Relaxed structures: Tl2VF6

A uniaxial stress strained Tl2VF6 along [111]. Positive strain is tensile. Indices refer to the conventional cell of the ordered crystal (Fm-3m). The atoms and the rest of the lattice relaxed, so that the only stress is the imposed one.

Tl2VF6 (Fm-3m), spin-polarized, relaxed in PBEsol:
{"group": "Fm-3m", "cell": {"a": 8.492}, "sites": [["F", "24e", 0, 0, 0.2174], ["Tl", "8c", 0.25, 0.25, 0.25], ["V", "4a", 0, 0, 0]]}

Tl2VF6 (Fm-3m), -0.8% uniaxial strain along [111], spin-polarized, relaxed in PBEsol:
{"group": "R-3m", "cell": {"a": 6.023, "c": 14.591}, "sites": [["F", "18h", 0.0444, 0.5222, 0.7397], ["Tl", "6c", 0, 0, 0.2509], ["V", "3a", 0, 0, 0]]}

Tl2VF6 (Fm-3m), -0.8% uniaxial strain along [111], spin-polarized, relaxed in r2SCAN:
{"group": "R-3m", "cell": {"a": 6.039, "c": 14.626}, "sites": [["F", "18h", 0.0456, 0.5228, 0.74], ["Tl", "6c", 0, 0, 0.2511], ["V", "3a", 0, 0, 0]]}

Tl2VF6 (Fm-3m), +0.8% uniaxial strain along [111], spin-polarized, relaxed in PBEsol:
{"group": "R-3m", "cell": {"a": 5.987, "c": 14.827}, "sites": [["F", "18h", 0.0427, 0.5214, 0.7386], ["Tl", "6c", 0, 0, 0.2492], ["V", "3a", 0, 0, 0]]}

Tl2VF6 (Fm-3m), +0.8% uniaxial strain along [111], spin-polarized, relaxed in r2SCAN:
{"group": "R-3m", "cell": {"a": 6.002, "c": 14.862}, "sites": [["F", "18h", 0.0439, 0.522, 0.7388], ["Tl", "6c", 0, 0, 0.2492], ["V", "3a", 0, 0, 0]]}

Tl2VF6 (Fm-3m), +1.6% uniaxial strain along [111], spin-polarized, relaxed in PBEsol:
{"group": "R-3m", "cell": {"a": 5.97, "c": 14.944}, "sites": [["F", "18h", 0.0419, 0.521, 0.738], ["Tl", "6c", 0, 0, 0.2484], ["V", "3a", 0, 0, 0]]}

Tl2VF6 (Fm-3m), +1.6% uniaxial strain along [111], spin-polarized, relaxed in r2SCAN:
{"group": "R-3m", "cell": {"a": 5.985, "c": 14.98}, "sites": [["F", "18h", 0.0431, 0.5215, 0.7383], ["Tl", "6c", 0, 0, 0.2484], ["V", "3a", 0, 0, 0]]}

Tl2VF6 (Fm-3m), +1.6% uniaxial strain along [111], other dimensions held, spin-polarized, relaxed in PBEsol:
{"group": "R-3m", "cell": {"a": 6.005, "c": 14.944}, "sites": [["F", "18h", 0.0435, 0.5218, 0.738], ["Tl", "6c", 0, 0, 0.2489], ["V", "3a", 0, 0, 0]]}

Tl2VF6 (Fm-3m), +1.6% uniaxial strain along [111], other dimensions held, spin-polarized, relaxed in r2SCAN:
{"group": "R-3m", "cell": {"a": 6.019, "c": 14.98}, "sites": [["F", "18h", 0.0447, 0.5223, 0.7383], ["Tl", "6c", 0, 0, 0.2489], ["V", "3a", 0, 0, 0]]}
